Relaxed structures: Zr3TiSi4

A uniaxial stress strained Zr3TiSi4 along [010]. Positive strain is tensile. Indices refer to the conventional cell of the ordered crystal (Pm). The atoms and the rest of the lattice relaxed, so that the only stress is the imposed one.

Zr3TiSi4 (Pm), -1% uniaxial strain along [010], relaxed in r2SCAN (VASP):
{"group": "Pm", "cell": {"a": 5.256, "b": 3.716, "c": 6.929, "beta": 90.52}, "sites": [["Si", "1a", 0.6377, 0, 0.9541], ["Si", "1a", 0.8677, 0, 0.461], ["Si", "1b", 0.1385, 0.5, 0.5541], ["Si", "1b", 0.3549, 0.5, 0.0327], ["Ti", "1a", 0.1232, 0, 0.8242], ["Zr", "1a", 0.3758, 0, 0.324], ["Zr", "1b", 0.6265, 0.5, 0.676], ["Zr", "1b", 0.8757, 0.5, 0.1739]]}

Zr3TiSi4 (Pm), -1% uniaxial strain along [010], relaxed in PBEsol (GPAW):
{"group": "Pm", "cell": {"a": 5.219, "b": 3.7, "c": 6.868, "beta": 90.55}, "sites": [["Si", "1a", 0.64, 0, 0.954], ["Si", "1a", 0.8657, 0, 0.4606], ["Si", "1b", 0.1403, 0.5, 0.5542], ["Si", "1b", 0.3532, 0.5, 0.0326], ["Ti", "1a", 0.1234, 0, 0.824], ["Zr", "1a", 0.3749, 0, 0.3238], ["Zr", "1b", 0.6274, 0.5, 0.6761], ["Zr", "1b", 0.875, 0.5, 0.1746]]}

Zr3TiSi4 (Pm), -2% uniaxial strain along [010], relaxed in r2SCAN (VASP):
{"group": "Pm", "cell": {"a": 5.264, "b": 3.679, "c": 6.959, "beta": 90.48}, "sites": [["Si", "1a", 0.6379, 0, 0.9539], ["Si", "1a", 0.8676, 0, 0.4606], ["Si", "1b", 0.1385, 0.5, 0.5545], ["Si", "1b", 0.3549, 0.5, 0.0327], ["Ti", "1a", 0.1222, 0, 0.8245], ["Zr", "1a", 0.3767, 0, 0.3243], ["Zr", "1b", 0.6256, 0.5, 0.6759], ["Zr", "1b", 0.8767, 0.5, 0.1736]]}

Zr3TiSi4 (Pm), -2% uniaxial strain along [010], relaxed in PBEsol (GPAW):
{"group": "Pm", "cell": {"a": 5.227, "b": 3.662, "c": 6.901, "beta": 90.51}, "sites": [["Si", "1a", 0.6403, 0, 0.954], ["Si", "1a", 0.8655, 0, 0.4602], ["Si", "1b", 0.1404, 0.5, 0.5546], ["Si", "1b", 0.3531, 0.5, 0.0327], ["Ti", "1a", 0.1223, 0, 0.8242], ["Zr", "1a", 0.3759, 0, 0.324], ["Zr", "1b", 0.6265, 0.5, 0.676], ["Zr", "1b", 0.8761, 0.5, 0.1744]]}

Zr3TiSi4 (Pm), -3% uniaxial strain along [010], relaxed in r2SCAN (VASP):
{"group": "Pm", "cell": {"a": 5.272, "b": 3.641, "c": 6.992, "beta": 90.44}, "sites": [["Si", "1a", 0.6382, 0, 0.9539], ["Si", "1a", 0.8674, 0, 0.4602], ["Si", "1b", 0.1385, 0.5, 0.5548], ["Si", "1b", 0.3548, 0.5, 0.0328], ["Ti", "1a", 0.1212, 0, 0.8247], ["Zr", "1a", 0.3776, 0, 0.3245], ["Zr", "1b", 0.6246, 0.5, 0.6758], ["Zr", "1b", 0.8777, 0.5, 0.1733]]}

Zr3TiSi4 (Pm), -3% uniaxial strain along [010], relaxed in PBEsol (GPAW):
{"group": "Pm", "cell": {"a": 5.235, "b": 3.625, "c": 6.935, "beta": 90.47}, "sites": [["Si", "1a", 0.6407, 0, 0.9539], ["Si", "1a", 0.8653, 0, 0.4599], ["Si", "1b", 0.1404, 0.5, 0.5549], ["Si", "1b", 0.353, 0.5, 0.0327], ["Ti", "1a", 0.1213, 0, 0.8244], ["Zr", "1a", 0.3768, 0, 0.3241], ["Zr", "1b", 0.6254, 0.5, 0.6759], ["Zr", "1b", 0.8771, 0.5, 0.1742]]}

Zr3TiSi4 (Pm), -3% uniaxial strain along [010], other dimensions held, relaxed in r2SCAN (VASP):
{"group": "Pm", "cell": {"a": 5.248, "b": 3.641, "c": 6.899, "beta": 90.56}, "sites": [["Si", "1a", 0.6374, 0, 0.9539], ["Si", "1a", 0.868, 0, 0.4605], ["Si", "1b", 0.1384, 0.5, 0.555], ["Si", "1b", 0.355, 0.5, 0.0326], ["Ti", "1a", 0.1212, 0, 0.8251], ["Zr", "1a", 0.3771, 0, 0.3248], ["Zr", "1b", 0.6252, 0.5, 0.6752], ["Zr", "1b", 0.8776, 0.5, 0.173]]}

Zr3TiSi4 (Pm), -3% uniaxial strain along [010], other dimensions held, relaxed in PBEsol (GPAW):
{"group": "Pm", "cell": {"a": 5.212, "b": 3.625, "c": 6.837, "beta": 90.58}, "sites": [["Si", "1a", 0.6398, 0, 0.9539], ["Si", "1a", 0.866, 0, 0.4601], ["Si", "1b", 0.1402, 0.5, 0.5552], ["Si", "1b", 0.3533, 0.5, 0.0326], ["Ti", "1a", 0.1213, 0, 0.825], ["Zr", "1a", 0.3763, 0, 0.3246], ["Zr", "1b", 0.626, 0.5, 0.6751], ["Zr", "1b", 0.877, 0.5, 0.1736]]}
